Relaxed structures: MgCdZnO3

One point defect at a time was put into MgCdZnO3: O vacancy (next to 2 Cd and 2 Zn); Zn-on-Mg antisite; Zn vacancy. The perfect cell has 48 atoms. Its lattice was held, and the atoms relaxed.

MgCdZnO3 (P-4m2), relaxed in r2SCAN+D3(BJ):
{"group": "P-4m2", "cell": {"a": 3.314, "c": 14.221}, "sites": [["Cd", "1a", 0, 0, 0], ["Cd", "1c", 0.5, 0.5, 0.5], ["Mg", "2f", 0.5, 0.5, 0.1746], ["O", "2g", 0, 0.5, 0.0998], ["O", "2g", 0, 0.5, 0.4006], ["O", "2g", 0, 0.5, 0.7509], ["Zn", "2e", 0, 0, 0.325]]}

A neutral O vacancy (next to 2 Cd and 2 Zn) in MgCdZnO3 (P-4m2), 48-atom cell, relaxed in r2SCAN:
{"group": "Imm2", "cell": {"a": 6.654, "b": 6.654, "c": 28.524}, "sites": [["Cd", "4c", 0.2491, 0.5, 0.7501], ["Cd", "4c", 0.2494, 0, 0.7504], ["Cd", "4d", 0, 0.2115, 0.493], ["Cd", "4d", 0, 0.2467, 0.0016], ["Mg", "4d", 0, 0.2486, 0.338], ["Mg", "4d", 0, 0.2491, 0.1612], ["Mg", "4d", 0, 0.25, 0.6624], ["Mg", "4d", 0, 0.2512, 0.8393], ["O", "2a", 0, 0, 0.1227], ["O", "2a", 0, 0, 0.3002], ["O", "2a", 0, 0, 0.6253], ["O", "2a", 0, 0, 0.8018], ["O", "2a", 0, 0, 0.9504], ["O", "2b", 0, 0.5, 0.1235], ["O", "2b", 0, 0.5, 0.301], ["O", "2b", 0, 0.5, 0.4536], ["O", "2b", 0, 0.5, 0.6253], ["O", "2b", 0, 0.5, 0.8012], ["O", "2b", 0, 0.5, 0.9516], ["O", "8e", 0.2395, 0.2489, 0.5473], ["O", "8e", 0.2466, 0.2458, 0.3771], ["O", "8e", 0.2489, 0.2504, 0.2003], ["Zn", "4c", 0.2434, 0.5, 0.5847], ["Zn", "4c", 0.2465, 0, 0.5857], ["Zn", "4c", 0.2468, 0.5, 0.415], ["Zn", "4c", 0.2483, 0, 0.416]]}

A neutral O vacancy (next to 2 Cd and 2 Zn) in MgCdZnO3 (P-4m2), 48-atom cell, relaxed in PBEsol:
{"group": "Imm2", "cell": {"a": 6.661, "b": 6.661, "c": 28.387}, "sites": [["Cd", "4c", 0.249, 0.5, 0.7501], ["Cd", "4c", 0.2493, 0, 0.7505], ["Cd", "4d", 0, 0.2109, 0.4927], ["Cd", "4d", 0, 0.2467, 0.0016], ["Mg", "4d", 0, 0.2485, 0.338], ["Mg", "4d", 0, 0.2491, 0.1611], ["Mg", "4d", 0, 0.25, 0.6624], ["Mg", "4d", 0, 0.2513, 0.8395], ["O", "2a", 0, 0, 0.1222], ["O", "2a", 0, 0, 0.2999], ["O", "2a", 0, 0, 0.6249], ["O", "2a", 0, 0, 0.8017], ["O", "2a", 0, 0, 0.9506], ["O", "2b", 0, 0.5, 0.1231], ["O", "2b", 0, 0.5, 0.3008], ["O", "2b", 0, 0.5, 0.4539], ["O", "2b", 0, 0.5, 0.6249], ["O", "2b", 0, 0.5, 0.801], ["O", "2b", 0, 0.5, 0.9519], ["O", "8e", 0.2389, 0.2488, 0.5469], ["O", "8e", 0.2463, 0.2456, 0.3776], ["O", "8e", 0.2488, 0.2505, 0.2005], ["Zn", "4c", 0.2434, 0.5, 0.5843], ["Zn", "4c", 0.2465, 0, 0.5854], ["Zn", "4c", 0.2466, 0.5, 0.4153], ["Zn", "4c", 0.2474, 0, 0.4165]]}

A neutral O vacancy (next to 2 Cd and 2 Zn) in MgCdZnO3 (P-4m2), 48-atom cell, relaxed in r2SCAN+D3(BJ):
{"group": "Imm2", "cell": {"a": 6.629, "b": 6.629, "c": 28.441}, "sites": [["Cd", "4c", 0.2489, 0.5, 0.7501], ["Cd", "4c", 0.2491, 0, 0.7505], ["Cd", "4d", 0, 0.2109, 0.4926], ["Cd", "4d", 0, 0.2466, 0.0015], ["Mg", "4d", 0, 0.2485, 0.338], ["Mg", "4d", 0, 0.2491, 0.1611], ["Mg", "4d", 0, 0.2499, 0.6624], ["Mg", "4d", 0, 0.2516, 0.8396], ["O", "2a", 0, 0, 0.1226], ["O", "2a", 0, 0, 0.3002], ["O", "2a", 0, 0, 0.6253], ["O", "2a", 0, 0, 0.8021], ["O", "2a", 0, 0, 0.9503], ["O", "2b", 0, 0.5, 0.1234], ["O", "2b", 0, 0.5, 0.3011], ["O", "2b", 0, 0.5, 0.4537], ["O", "2b", 0, 0.5, 0.6253], ["O", "2b", 0, 0.5, 0.8013], ["O", "2b", 0, 0.5, 0.9515], ["O", "8e", 0.2388, 0.2489, 0.5471], ["O", "8e", 0.2462, 0.2454, 0.3772], ["O", "8e", 0.2488, 0.2506, 0.2002], ["Zn", "4c", 0.2431, 0.5, 0.5846], ["Zn", "4c", 0.2459, 0, 0.4164], ["Zn", "4c", 0.2464, 0, 0.5856], ["Zn", "4c", 0.2466, 0.5, 0.4149]]}

A neutral O vacancy (next to 2 Cd and 2 Zn) in MgCdZnO3 (P-4m2), 48-atom cell, relaxed in HSE06:
{"group": "Imm2", "cell": {"a": 6.674, "b": 6.674, "c": 28.467}, "sites": [["Cd", "4c", 0.2494, 0.5, 0.7501], ["Cd", "4c", 0.2499, 0, 0.7502], ["Cd", "4d", 0, 0.2142, 0.4939], ["Cd", "4d", 0, 0.2473, 0.0015], ["Mg", "4d", 0, 0.2489, 0.3376], ["Mg", "4d", 0, 0.2492, 0.1617], ["Mg", "4d", 0, 0.2501, 0.6627], ["Mg", "4d", 0, 0.2503, 0.8385], ["O", "2a", 0, 0, 0.1236], ["O", "2a", 0, 0, 0.2998], ["O", "2a", 0, 0, 0.6257], ["O", "2a", 0, 0, 0.8009], ["O", "2a", 0, 0, 0.9508], ["O", "2b", 0, 0.5, 0.1243], ["O", "2b", 0, 0.5, 0.3005], ["O", "2b", 0, 0.5, 0.4536], ["O", "2b", 0, 0.5, 0.6257], ["O", "2b", 0, 0.5, 0.8006], ["O", "2b", 0, 0.5, 0.9517], ["O", "8e", 0.2417, 0.2491, 0.5474], ["O", "8e", 0.2473, 0.2467, 0.3764], ["O", "8e", 0.2491, 0.2502, 0.2007], ["Zn", "4c", 0.2443, 0.5, 0.5852], ["Zn", "4c", 0.247, 0, 0.5861], ["Zn", "4c", 0.2471, 0.5, 0.4149], ["Zn", "4c", 0.2476, 0.5, 0.9147]]}

A neutral Zn-on-Mg antisite in MgCdZnO3 (P-4m2), 48-atom cell, relaxed in r2SCAN:
48
Lattice="0 6.6539 0 -6.6539 0 0 3.327 3.327 14.2621" pbc="T T T"
Cd -6.653 3.329 0.001
Cd -3.328 3.329 0.001
Cd -6.653 6.652 0.001
Cd -3.328 6.652 0.001
O -3.327 1.663 1.422
O 0 1.663 1.422
O -3.327 4.99 1.423
O 0 4.99 1.423
Mg -4.99 1.663 2.491
Mg -1.663 1.663 2.489
Mg -4.99 4.99 2.493
Mg -1.663 4.99 2.491
O -4.99 3.327 3.556
O -1.663 3.327 3.554
O -4.99 6.654 3.556
O -1.663 6.654 3.554
Zn -3.326 3.327 4.636
Zn -0.001 3.327 4.636
Zn -3.326 6.654 4.636
Zn -0.001 6.654 4.636
O -3.326 1.663 5.715
O -0.001 1.663 5.715
O -3.325 4.99 5.715
O -0.002 4.99 5.715
Cd -1.663 1.663 7.133
Cd 1.663 1.663 7.129
Cd -4.99 4.99 7.127
Cd -1.663 4.99 7.135
O 1.663 3.328 8.544
O 1.663 6.653 8.544
O -1.663 3.326 8.55
O -1.663 6.655 8.55
Zn -3.332 3.33 9.624
Zn 0.005 3.33 9.624
Zn -3.332 6.651 9.624
Zn 0.005 6.651 9.624
O -3.325 4.99 10.705
O -0.002 4.99 10.705
O -3.319 8.317 10.703
O -0.008 8.317 10.703
Mg -1.663 4.99 11.772
Mg 1.663 4.99 11.758
Mg -1.663 8.317 11.786
Zn 1.663 8.317 11.769
O -1.663 3.329 12.842
O 1.663 3.336 12.843
O 1.663 6.645 12.843
O -1.663 6.652 12.842

A neutral Zn-on-Mg antisite in MgCdZnO3 (P-4m2), 48-atom cell, relaxed in PBEsol:
48
Lattice="0 6.6606 0 -6.6606 0 0 3.3303 3.3303 14.1933" pbc="T T T"
Cd -6.66 3.333 0
Cd -3.331 3.333 0
Cd -6.66 6.658 0
Cd -3.331 6.658 0
O -3.33 1.665 1.407
O 0 1.665 1.407
O -3.331 4.995 1.409
O 0.001 4.995 1.409
Mg -4.995 1.665 2.478
Mg -1.665 1.665 2.476
Mg -4.995 4.995 2.48
Mg -1.665 4.995 2.477
O -4.995 3.33 3.548
O -1.665 3.33 3.546
O -4.995 6.661 3.548
O -1.665 6.661 3.546
Zn -3.329 3.33 4.62
Zn -0.001 3.33 4.62
Zn -3.329 6.661 4.62
Zn -0.001 6.661 4.62
O -3.329 1.665 5.692
O -0.001 1.665 5.692
O -3.327 4.995 5.693
O -0.004 4.995 5.693
Cd -1.665 1.665 7.098
Cd 1.665 1.665 7.094
Cd -4.995 4.995 7.091
Cd -1.665 4.995 7.103
O -1.665 3.328 8.506
O 1.665 3.331 8.497
O -1.665 6.663 8.506
O 1.665 6.66 8.497
Zn -3.336 3.333 9.572
Zn 0.006 3.333 9.572
Zn -3.336 6.658 9.572
Zn 0.006 6.658 9.572
O -3.329 4.995 10.645
O -0.002 4.995 10.645
O -3.328 8.326 10.646
O -0.002 8.326 10.646
Mg -1.665 4.995 11.715
Mg 1.665 4.995 11.702
Mg -1.665 8.326 11.731
Zn 1.665 8.326 11.713
O -1.665 3.333 12.788
O 1.665 3.334 12.785
O -1.665 6.658 12.788
O 1.665 6.657 12.785

A neutral Zn-on-Mg antisite in MgCdZnO3 (P-4m2), 48-atom cell, relaxed in r2SCAN+D3(BJ):
48
Lattice="0 6.6289 0 -6.6289 0 0 3.3145 3.3145 14.2206" pbc="T T T"
Cd -6.628 3.317 0.001
Cd -3.316 3.317 0.001
Cd -6.628 6.627 0.001
Cd -3.316 6.627 0.001
O -3.315 1.657 1.419
O 0 1.657 1.419
O -3.315 4.972 1.42
O 0 4.972 1.42
Mg -4.972 1.657 2.483
Mg -1.657 1.657 2.482
Mg -4.972 4.972 2.485
Mg -1.657 4.972 2.483
O -4.972 3.314 3.544
O -1.657 3.314 3.542
O -4.972 6.629 3.544
O -1.657 6.629 3.542
Zn -3.314 3.314 4.621
Zn -0.001 3.314 4.621
Zn -3.314 6.629 4.621
Zn -0.001 6.629 4.621
O -3.313 1.657 5.697
O -0.001 1.657 5.697
O -3.312 4.972 5.697
O -0.002 4.972 5.697
Cd -1.657 1.657 7.112
Cd 1.657 1.657 7.108
Cd -4.972 4.972 7.106
Cd -1.657 4.972 7.114
O -1.657 3.313 8.526
O 1.657 3.315 8.521
O -1.657 6.63 8.526
O 1.657 6.628 8.521
Zn -3.319 3.317 9.598
Zn 0.004 3.317 9.598
Zn -3.319 6.626 9.598
Zn 0.004 6.626 9.598
O -3.312 4.972 10.676
O -0.002 4.972 10.676
O -3.306 8.286 10.673
O -0.008 8.286 10.673
Mg -1.657 4.972 11.738
Mg 1.657 4.972 11.724
Zn 1.657 8.286 11.735
Mg -1.657 8.286 11.752
O -1.657 3.317 12.804
O 1.657 3.324 12.805
O -1.657 6.627 12.804
O 1.657 6.619 12.805

A neutral Zn-on-Mg antisite in MgCdZnO3 (P-4m2), 48-atom cell, relaxed in HSE06:
48
Lattice="0 6.6738 0 -6.6738 0 0 3.3369 3.3369 14.2333" pbc="T T T"
Cd -6.671 3.338 0.003
Cd -3.339 3.338 0.003
Cd -6.671 6.672 0.003
Cd -3.339 6.672 0.003
O -3.337 1.668 1.41
O 0.001 1.668 1.41
O -3.337 5.005 1.41
O 0.001 5.005 1.41
Mg -5.005 1.668 2.478
Mg -1.668 1.668 2.477
Mg -5.005 5.005 2.479
Mg -1.668 5.005 2.477
O -5.005 3.337 3.54
O -1.668 3.337 3.538
O -5.005 6.674 3.54
O -1.668 6.674 3.538
Zn -3.336 3.337 4.625
Zn -0.001 3.337 4.625
Zn -3.336 6.674 4.625
Zn -0.001 6.674 4.625
O -3.336 1.668 5.714
O -0.001 1.668 5.714
O -3.335 5.005 5.713
O -0.002 5.005 5.713
Cd -1.668 1.668 7.117
Cd 1.668 1.668 7.115
Cd -5.005 5.005 7.112
Cd -1.668 5.005 7.117
O -1.668 3.337 8.519
O 1.668 3.338 8.515
O -1.668 6.674 8.519
O 1.668 6.673 8.515
Zn -3.341 3.34 9.605
Zn 0.004 3.34 9.605
Zn -3.341 6.671 9.605
Zn 0.004 6.671 9.605
O -3.335 5.005 10.692
O -0.002 5.005 10.692
O -3.327 8.342 10.687
O -0.01 8.342 10.687
Mg 1.668 5.005 11.745
Mg -1.668 5.005 11.757
Mg -1.668 8.342 11.769
Zn 1.668 8.342 11.755
O -1.668 3.339 12.828
O 1.668 3.349 12.833
O -1.668 6.672 12.828
O 1.668 6.661 12.833

A neutral Zn vacancy in MgCdZnO3 (P-4m2), 48-atom cell, spin-polarized, relaxed in r2SCAN:
{"group": "Imm2", "cell": {"a": 6.654, "b": 6.654, "c": 28.524}, "sites": [["Cd", "2a", 0, 0, 0.0031], ["Cd", "2a", 0, 0, 0.4999], ["Cd", "2b", 0, 0.5, 0.0005], ["Cd", "2b", 0, 0.5, 0.4995], ["Cd", "8e", 0.2497, 0.248, 0.7486], ["Mg", "8e", 0.2448, 0.2479, 0.914], ["Mg", "8e", 0.2487, 0.2497, 0.5874], ["O", "4c", 0.2093, 0.5, 0.8797], ["O", "4c", 0.2445, 0.5, 0.5506], ["O", "4c", 0.246, 0, 0.8764], ["O", "4c", 0.2484, 0, 0.5501], ["O", "4c", 0.2488, 0, 0.6985], ["O", "4c", 0.2493, 0, 0.2001], ["O", "4d", 0, 0.2439, 0.9531], ["O", "4d", 0, 0.2481, 0.7981], ["O", "4d", 0, 0.2486, 0.4496], ["O", "4d", 0, 0.2491, 0.1241], ["O", "4d", 0, 0.2513, 0.6246], ["O", "4d", 0, 0.2919, 0.2953], ["Zn", "2a", 0, 0, 0.1618], ["Zn", "2a", 0, 0, 0.6614], ["Zn", "2a", 0, 0, 0.8368], ["Zn", "2b", 0, 0.5, 0.1618], ["Zn", "2b", 0, 0.5, 0.3413], ["Zn", "2b", 0, 0.5, 0.6622], ["Zn", "2b", 0, 0.5, 0.8341]]}

A neutral Zn vacancy in MgCdZnO3 (P-4m2), 48-atom cell, spin-polarized, relaxed in PBEsol:
{"group": "Imm2", "cell": {"a": 6.661, "b": 6.661, "c": 28.387}, "sites": [["Cd", "2a", 0, 0, 0.4997], ["Cd", "2a", 0, 0, 0.9996], ["Cd", "2b", 0, 0.5, 0.0023], ["Cd", "2b", 0, 0.5, 0.4997], ["Cd", "8e", 0.2478, 0.2497, 0.2495], ["Mg", "8e", 0.247, 0.2512, 0.9133], ["Mg", "8e", 0.2492, 0.2507, 0.5873], ["O", "4c", 0.2154, 0, 0.8788], ["O", "4c", 0.2461, 0, 0.5504], ["O", "4c", 0.2475, 0.5, 0.8754], ["O", "4c", 0.2486, 0.5, 0.6995], ["O", "4c", 0.2494, 0.5, 0.5496], ["O", "4c", 0.2499, 0.5, 0.2002], ["O", "4d", 0, 0.2182, 0.2959], ["O", "4d", 0, 0.2496, 0.625], ["O", "4d", 0, 0.2502, 0.1248], ["O", "4d", 0, 0.2502, 0.4501], ["O", "4d", 0, 0.2511, 0.798], ["O", "4d", 0, 0.256, 0.9525], ["Zn", "2a", 0, 0, 0.1627], ["Zn", "2a", 0, 0, 0.3393], ["Zn", "2a", 0, 0, 0.6624], ["Zn", "2a", 0, 0, 0.8353], ["Zn", "2b", 0, 0.5, 0.1622], ["Zn", "2b", 0, 0.5, 0.6622], ["Zn", "2b", 0, 0.5, 0.8365]]}

A neutral Zn vacancy in MgCdZnO3 (P-4m2), 48-atom cell, spin-polarized, relaxed in r2SCAN+D3(BJ):
{"group": "Imm2", "cell": {"a": 6.629, "b": 6.629, "c": 28.441}, "sites": [["Cd", "2a", 0, 0, 0.0031], ["Cd", "2a", 0, 0, 0.4999], ["Cd", "2b", 0, 0.5, 0.0005], ["Cd", "2b", 0, 0.5, 0.4993], ["Cd", "8e", 0.2494, 0.2516, 0.2488], ["Mg", "8e", 0.2449, 0.2482, 0.9139], ["Mg", "8e", 0.2486, 0.2497, 0.5873], ["O", "4c", 0.2106, 0.5, 0.8793], ["O", "4c", 0.2443, 0.5, 0.5506], ["O", "4c", 0.2459, 0, 0.8764], ["O", "4c", 0.2483, 0, 0.5501], ["O", "4c", 0.249, 0, 0.6986], ["O", "4c", 0.2491, 0, 0.2], ["O", "4d", 0, 0.2441, 0.953], ["O", "4d", 0, 0.248, 0.7981], ["O", "4d", 0, 0.2484, 0.4494], ["O", "4d", 0, 0.2492, 0.124], ["O", "4d", 0, 0.2511, 0.6247], ["O", "4d", 0, 0.2899, 0.2959], ["Zn", "2a", 0, 0, 0.1617], ["Zn", "2a", 0, 0, 0.6616], ["Zn", "2a", 0, 0, 0.8368], ["Zn", "2b", 0, 0.5, 0.1617], ["Zn", "2b", 0, 0.5, 0.3414], ["Zn", "2b", 0, 0.5, 0.6622], ["Zn", "2b", 0, 0.5, 0.834]]}
